Relaxed structures: Mo2S3Se

One point defect at a time was put into Mo2S3Se: S vacancy (site 2 of 3); Se interstitial. The perfect cell has 24 atoms. Its lattice was held, and the atoms relaxed.

Mo2S3Se (Pmm2), relaxed in r2SCAN+D3(BJ) (VASP):
{"group": "Pmm2", "cell": {"a": 3.201, "b": 12.528, "c": 5.542}, "sites": [["Mo", "1a", 0, 0, 0.6717], ["Mo", "1b", 0, 0.5, 0.3339], ["Mo", "1c", 0.5, 0, 0.1607], ["Mo", "1d", 0.5, 0.5, 0.8335], ["S", "2g", 0, 0.3766, 0.6675], ["S", "2h", 0.5, 0.1238, 0.8325], ["S", "2h", 0.5, 0.3769, 0.1667], ["Se", "2g", 0, 0.1344, 0.3334]]}

A neutral S vacancy (site 2 of 3) in Mo2S3Se (Pmm2), 24-atom cell, relaxed in r2SCAN+D3(BJ) (VASP):
23
Lattice="-3.2013 0 -5.5416 3.2013 0 -5.5416 0 -12.5283 0" pbc="T T T"
Se 0.004 -10.847 -9.248
Mo 0 -6.272 -9.227
Se -0.023 -1.67 -9.226
S 0.002 -7.816 -7.378
S -0.001 -4.725 -7.38
Mo 0.025 -0.003 -7.344
S -1.601 -10.98 -6.463
Mo -1.601 -6.272 -6.459
Mo 1.601 -6.269 -6.459
S -1.601 -1.537 -6.506
S 1.601 -1.544 -6.481
Mo -1.601 -12.523 -4.654
Mo 1.601 -0.006 -4.7
S -1.601 -7.815 -4.612
S 1.601 -7.812 -4.614
S -1.601 -4.729 -4.613
S 1.601 -4.728 -4.612
Se -0.004 -10.847 -3.707
Mo 0 -6.272 -3.686
Se 0.023 -1.67 -3.685
S -0.002 -7.816 -1.837
S 0.001 -4.725 -1.838
Mo -0.025 -0.003 -1.802

A neutral S vacancy (site 2 of 3) in Mo2S3Se (Pmm2), 24-atom cell, relaxed in PBE+D3(BJ) (VASP):
23
Lattice="-3.1797 0 -5.5034 3.1797 0 -5.5034 0 -12.2705 0" pbc="T T T"
Se 0.003 -10.573 -9.182
Mo 0 -6.138 -9.164
Se -0.023 -1.687 -9.162
S 0.002 -7.695 -7.327
S -0.001 -4.58 -7.328
Mo 0.028 -0.005 -7.292
S -1.59 -1.548 -6.462
S -1.59 -10.712 -6.42
Mo -1.59 -6.139 -6.415
Mo 1.59 -6.135 -6.415
S 1.59 -1.562 -6.436
Mo 1.59 -0.007 -4.668
Mo -1.59 -12.266 -4.621
S -1.59 -7.693 -4.581
S 1.59 -7.689 -4.583
S -1.59 -4.584 -4.582
S 1.59 -4.583 -4.581
Se -0.003 -10.573 -3.679
Mo 0 -6.138 -3.66
Se 0.023 -1.687 -3.659
S -0.002 -7.695 -1.824
S 0.001 -4.58 -1.825
Mo -0.028 -0.005 -1.789

A neutral Se interstitial in Mo2S3Se (Pmm2), 24-atom cell, relaxed in r2SCAN+D3(BJ) (VASP):
25
Lattice="-3.2013 0 -5.5416 3.2013 0 -5.5416 0 -12.5283 0" pbc="T T T"
Mo 0.82 -6.001 -9.614
Mo 0.803 -0.363 -9.611
Se -0.79 -11.178 -8.666
Se -0.813 -2.009 -8.702
S 0.807 -7.596 -7.791
S 0.782 -4.507 -7.764
Mo -0.803 -6.063 -6.858
Mo 2.395 -6.014 -6.886
Mo -0.772 -0.388 -6.825
Mo 2.374 -0.372 -6.832
S -2.384 -11.483 -5.937
S 0.791 -11.327 -5.942
S -2.407 -1.889 -5.917
S 0.808 -1.895 -5.903
Se -3.167 -9.454 -5.522
S -0.793 -7.572 -4.987
S 2.38 -7.428 -4.998
S -0.81 -4.492 -5.039
S 2.404 -4.488 -5.025
Mo 0.775 -5.982 -4.076
Mo 0.801 -0.319 -4.104
Se -0.786 -2.01 -3.156
Se -0.808 -11.164 -3.139
S 0.785 -7.576 -2.266
S 0.81 -4.504 -2.215

A neutral Se interstitial in Mo2S3Se (Pmm2), 24-atom cell, relaxed in PBE+D3(BJ) (VASP):
25
Lattice="-3.1797 0 -5.5034 3.1797 0 -5.5034 0 -12.2705 0" pbc="T T T"
Mo 0.821 -0.372 -9.555
Mo 0.793 -5.86 -9.531
Se -0.789 -2.028 -8.66
Se -0.758 -10.903 -8.623
S 0.782 -7.475 -7.725
S 0.756 -4.36 -7.693
Mo -0.819 -5.932 -6.797
Mo 2.355 -5.876 -6.827
Mo -0.733 -0.404 -6.797
Mo 2.378 -0.382 -6.801
S -2.325 -11.251 -5.921
S 0.812 -11.059 -5.918
S -2.368 -1.904 -5.89
S 0.828 -1.913 -5.871
Se -3.152 -9.253 -5.492
S -0.83 -4.345 -4.999
S 2.366 -4.343 -4.979
S -0.816 -7.451 -4.935
S 2.324 -7.274 -4.937
Mo 0.816 -0.321 -4.089
Mo 0.737 -5.836 -4.029
Se -0.782 -10.888 -3.129
Se -0.76 -2.03 -3.147
S 0.753 -7.454 -2.233
S 0.788 -4.359 -2.178
